Crystal record: K2BaMoWO8 (R3m)

This crystal was derived from K2BaMo2O8 (R-3m) by replacing 50% of the Mo by W in an ordered pattern.

The geometry is from HSE06 (our DFT code, 420 eV cutoff) under symmetry constraints. Single-point runs followed with G0W0@PBEsol (VASP). Values from r2SCAN (our DFT code) and the machine-learned potential CHGNet 0.3.0 follow a separate relaxation.

Computing times, on virtual CPUs of a shared AMD EPYC server
Method | k-points | One run
HSE06 (our DFT code) | 6×6×6 | 53 s on 8 CPUs
r2SCAN (our DFT code) | 6×6×6 | 83 s on 1 CPU
TPSS (VASP) | 6×6×6 | not given
r2SCAN-L (VASP) | 6×6×6 | not given
HISS (our DFT code) | 3×3×3 | 85 s on 1 CPU
G0W0@PBEsol (VASP) | 3×3×3 | not given
evGW@r2SCAN (VASP) | 2×2×2 | not given
CHGNet 0.3.0 | n/a | under 1 s on 1 CPU
One run is the wall time to compute the 13-atom cell from scratch, at fixed geometry with those k-points, plus any analysis of its bands, orbitals and charges, which differs between methods. Semilocal runs correct the energies, forces and stresses of HISS (our DFT code) for a coarse k-mesh, and a single run's time leaves them out.

The G0W0@PBEsol gap is rough, as its basis and k-mesh aren't fully converged. Spin-orbit coupling is left out of the properties listed below, though the crystal holds W.

data_K2BaMoWO8
_symmetry_space_group_name_H-M 'R3m'
_symmetry_Int_Tables_number 160
_cell_length_a 6.108
_cell_length_b 6.108
_cell_length_c 21.372
_cell_angle_alpha 90
_cell_angle_beta 90
_cell_angle_gamma 120
loop_
_atom_site_label
_atom_site_fract_x
_atom_site_fract_y
_atom_site_fract_z
O1 0 0 0.32
O2 0 0 0.6793
O3 0.0177 0.5088 0.2383
O4 0.174 0.3479 0.0952
K1 0 0 0.1948
K2 0 0 0.8053
W1 0 0 0.4025
Mo1 0 0 0.5976
Ba1 0 0 0.9999

Ba has 6 O at 2.75 Å; Mo has 4 O at 1.75 to 1.76 Å; W has 4 O at 1.76 to 1.78 Å.

Property | HSE06 | G0W0@PBEsol | r2SCAN | CHGNet 0.3.0
Band gap (eV) | 6.31 | 6.87 | 5.03 | n/a
Formation energy (eV/atom) | −2.376 | n/a | −2.556 | n/a
Volume per atom (Å³) | 17.70 | n/a | 17.22 | 18.47

evGW@r2SCAN tends to overestimate gaps. The self-consistent evGW@r2SCAN in the program VASP gives a band gap of 7.66 eV.

At 0 K, HSE06 finds a vibration that is very soft or unstable.